Relaxed structures: Sc2Ag3

In Sc2Ag3, a fraction x of the Ag atoms was replaced by Cu. Every composition used one cell of 10 atoms with 6 of these sites, and the atoms and the lattice relaxed.

Sc2Ag3 (I4/mmm), relaxed in PBEsol (our DFT code):
{"group": "I4/mmm", "cell": {"a": 3.478, "c": 15.366}, "sites": [["Ag", "2a", 0, 0, 0], ["Ag", "4e", 0, 0, 0.2022], ["Sc", "4e", 0, 0, 0.3937]]}

Sc2Ag3 (I4/mmm), relaxed in SG4 (VASP):
{"group": "I4/mmm", "cell": {"a": 3.479, "c": 15.435}, "sites": [["Ag", "2a", 0, 0, 0], ["Ag", "4e", 0, 0, 0.2027], ["Sc", "4e", 0, 0, 0.3938]]}

Sc2Ag3 (I4/mmm), relaxed in HSE06 (our DFT code):
{"group": "I4/mmm", "cell": {"a": 3.518, "c": 15.717}, "sites": [["Ag", "2a", 0, 0, 0], ["Ag", "4e", 0, 0, 0.2027], ["Sc", "4e", 0, 0, 0.3937]]}

Sc2Ag3 (I4/mmm), relaxed in HISS (our DFT code):
{"group": "I4/mmm", "cell": {"a": 3.515, "c": 15.757}, "sites": [["Ag", "2a", 0, 0, 0], ["Ag", "4e", 0, 0, 0.2031], ["Sc", "4e", 0, 0, 0.3938]]}

Sc2Ag3 (I4/mmm), relaxed in LDA (CP2K):
{"group": "I4/mmm", "cell": {"a": 3.45, "c": 15.128}, "sites": [["Ag", "2a", 0, 0, 0], ["Ag", "4e", 0, 0, 0.2016], ["Sc", "4e", 0, 0, 0.3937]]}

Sc4CuAg5 (Cmmm), relaxed in PBEsol (our DFT code):
{"group": "Cmmm", "cell": {"a": 4.869, "b": 15.256, "c": 4.868}, "sites": [["Ag", "2c", 0, 0.5, 0.5], ["Ag", "4i", 0, 0.2006, 0], ["Ag", "4j", 0, 0.2977, 0.5], ["Cu", "2a", 0, 0, 0], ["Sc", "4i", 0, 0.3967, 0], ["Sc", "4j", 0, 0.1031, 0.5]]}

Sc4CuAg5 (Cmmm), relaxed in SG4 (VASP):
{"group": "Cmmm", "cell": {"a": 4.87, "b": 15.334, "c": 4.869}, "sites": [["Ag", "2c", 0, 0.5, 0.5], ["Ag", "4i", 0, 0.2012, 0], ["Ag", "4j", 0, 0.2973, 0.5], ["Cu", "2a", 0, 0, 0], ["Sc", "4i", 0, 0.3967, 0], ["Sc", "4j", 0, 0.1031, 0.5]]}

Sc4CuAg5 (Cmmm), relaxed in HSE06 (our DFT code):
{"group": "Cmmm", "cell": {"a": 4.924, "b": 15.633, "c": 4.924}, "sites": [["Ag", "2c", 0, 0.5, 0.5], ["Ag", "4i", 0, 0.2012, 0], ["Ag", "4j", 0, 0.2972, 0.5], ["Cu", "2a", 0, 0, 0], ["Sc", "4i", 0, 0.3966, 0], ["Sc", "4j", 0, 0.1033, 0.5]]}

Sc4Cu3Ag3 (Amm2), relaxed in PBEsol (our DFT code):
{"group": "Amm2", "cell": {"a": 4.74, "b": 4.74, "c": 15.167}, "sites": [["Ag", "2a", 0, 0, 0.7922], ["Ag", "2b", 0.5, 0, 0.2911], ["Ag", "2b", 0.5, 0, 0.5022], ["Cu", "2a", 0, 0, 0.0027], ["Cu", "2a", 0, 0, 0.2015], ["Cu", "2b", 0.5, 0, 0.7033], ["Sc", "2a", 0, 0, 0.3951], ["Sc", "2a", 0, 0, 0.6086], ["Sc", "2b", 0.5, 0, 0.1082], ["Sc", "2b", 0.5, 0, 0.8952]]}

Sc4Cu3Ag3 (Amm2), relaxed in SG4 (VASP):
{"group": "Amm2", "cell": {"a": 4.742, "b": 4.742, "c": 15.255}, "sites": [["Ag", "2a", 0, 0, 0.7918], ["Ag", "2b", 0.5, 0, 0.2908], ["Ag", "2b", 0.5, 0, 0.502], ["Cu", "2a", 0, 0, 0.0025], ["Cu", "2a", 0, 0, 0.2022], ["Cu", "2b", 0.5, 0, 0.7037], ["Sc", "2a", 0, 0, 0.3951], ["Sc", "2a", 0, 0, 0.6084], ["Sc", "2b", 0.5, 0, 0.1081], ["Sc", "2b", 0.5, 0, 0.8952]]}

Sc4Cu3Ag3 (Amm2), relaxed in HSE06 (our DFT code):
{"group": "Amm2", "cell": {"a": 4.808, "b": 4.808, "c": 15.465}, "sites": [["Ag", "2a", 0, 0, 0.7922], ["Ag", "2b", 0.5, 0, 0.291], ["Ag", "2b", 0.5, 0, 0.5019], ["Cu", "2a", 0, 0, 0.0025], ["Cu", "2a", 0, 0, 0.2021], ["Cu", "2b", 0.5, 0, 0.7038], ["Sc", "2a", 0, 0, 0.395], ["Sc", "2a", 0, 0, 0.6084], ["Sc", "2b", 0.5, 0, 0.1081], ["Sc", "2b", 0.5, 0, 0.895]]}

Sc4Cu3Ag3 (Amm2), relaxed in HISS (our DFT code):
{"group": "Amm2", "cell": {"a": 4.805, "b": 4.805, "c": 15.486}, "sites": [["Ag", "2a", 0, 0, 0.7918], ["Ag", "2b", 0.5, 0, 0.2908], ["Ag", "2b", 0.5, 0, 0.5019], ["Cu", "2a", 0, 0, 0.0024], ["Cu", "2a", 0, 0, 0.2026], ["Cu", "2b", 0.5, 0, 0.7041], ["Sc", "2a", 0, 0, 0.395], ["Sc", "2a", 0, 0, 0.6084], ["Sc", "2b", 0.5, 0, 0.1081], ["Sc", "2b", 0.5, 0, 0.895]]}

Sc4Cu3Ag3 (Amm2), relaxed in LDA (CP2K):
{"group": "Amm2", "cell": {"a": 4.703, "b": 4.704, "c": 14.91}, "sites": [["Ag", "2a", 0, 0, 0.7931], ["Ag", "2b", 0.5, 0, 0.2917], ["Ag", "2b", 0.5, 0, 0.5023], ["Cu", "2a", 0, 0, 0.0029], ["Cu", "2a", 0, 0, 0.2008], ["Cu", "2b", 0.5, 0, 0.7028], ["Sc", "2a", 0, 0, 0.3949], ["Sc", "2a", 0, 0, 0.6085], ["Sc", "2b", 0.5, 0, 0.108], ["Sc", "2b", 0.5, 0, 0.8951]]}

Sc4Cu5Ag (Amm2), relaxed in PBEsol (our DFT code):
{"group": "Amm2", "cell": {"a": 4.629, "b": 4.63, "c": 14.875}, "sites": [["Ag", "2b", 0.5, 0, 0.709], ["Cu", "2a", 0, 0, 0.2085], ["Cu", "2a", 0, 0, 0.7943], ["Cu", "2a", 0, 0, 0.9993], ["Cu", "2b", 0.5, 0, 0.295], ["Cu", "2b", 0.5, 0, 0.498], ["Sc", "2a", 0, 0, 0.3914], ["Sc", "2a", 0, 0, 0.6032], ["Sc", "2b", 0.5, 0, 0.1051], ["Sc", "2b", 0.5, 0, 0.8962]]}

Sc4Cu5Ag (Amm2), relaxed in SG4 (VASP):
{"group": "Amm2", "cell": {"a": 4.634, "b": 4.635, "c": 14.972}, "sites": [["Ag", "2b", 0.5, 0, 0.7092], ["Cu", "2a", 0, 0, 0.209], ["Cu", "2a", 0, 0, 0.7938], ["Cu", "2a", 0, 0, 0.9993], ["Cu", "2b", 0.5, 0, 0.2944], ["Cu", "2b", 0.5, 0, 0.4982], ["Sc", "2a", 0, 0, 0.3916], ["Sc", "2a", 0, 0, 0.6033], ["Sc", "2b", 0.5, 0, 0.105], ["Sc", "2b", 0.5, 0, 0.8961]]}

Sc4Cu5Ag (Amm2), relaxed in HSE06 (our DFT code):
{"group": "Amm2", "cell": {"a": 4.701, "b": 4.702, "c": 15.181}, "sites": [["Ag", "2b", 0.5, 0, 0.7092], ["Cu", "2a", 0, 0, 0.2085], ["Cu", "2a", 0, 0, 0.7939], ["Cu", "2a", 0, 0, 0.9994], ["Cu", "2b", 0.5, 0, 0.2945], ["Cu", "2b", 0.5, 0, 0.4983], ["Sc", "2a", 0, 0, 0.3914], ["Sc", "2a", 0, 0, 0.6035], ["Sc", "2b", 0.5, 0, 0.1054], ["Sc", "2b", 0.5, 0, 0.8959]]}

Sc2Cu3 (I4/mmm), relaxed in r2SCAN (our DFT code):
{"group": "I4/mmm", "cell": {"a": 3.243, "c": 14.951}, "sites": [["Cu", "2a", 0, 0, 0], ["Cu", "4e", 0, 0, 0.2105], ["Sc", "4e", 0, 0, 0.3926]]}

Sc2Cu3 (I4/mmm), relaxed in PBEsol (our DFT code):
{"group": "I4/mmm", "cell": {"a": 3.224, "c": 14.783}, "sites": [["Cu", "2a", 0, 0, 0], ["Cu", "4e", 0, 0, 0.2099], ["Sc", "4e", 0, 0, 0.3926]]}

Sc2Cu3 (started in I4/mmm), relaxed in SG4 (VASP):
{"group": "Fmmm", "cell": {"a": 4.566, "b": 4.567, "c": 14.88}, "sites": [["Cu", "4a", 0, 0, 0], ["Cu", "8i", 0, 0, 0.2103], ["Sc", "8i", 0, 0, 0.3927]]}

Sc2Cu3 (I4/mmm), relaxed in HSE06 (our DFT code):
{"group": "I4/mmm", "cell": {"a": 3.281, "c": 15.038}, "sites": [["Cu", "2a", 0, 0, 0], ["Cu", "4e", 0, 0, 0.2098], ["Sc", "4e", 0, 0, 0.3924]]}

Sc2Cu3 (I4/mmm), relaxed in HISS (our DFT code):
{"group": "I4/mmm", "cell": {"a": 3.278, "c": 15.039}, "sites": [["Cu", "2a", 0, 0, 0], ["Cu", "4e", 0, 0, 0.21], ["Sc", "4e", 0, 0, 0.3924]]}

Sc2Cu3 (I4/mmm), relaxed in LDA (CP2K):
{"group": "I4/mmm", "cell": {"a": 3.204, "c": 14.495}, "sites": [["Cu", "2a", 0, 0, 0], ["Cu", "4e", 0, 0, 0.2091], ["Sc", "4e", 0, 0, 0.3924]]}
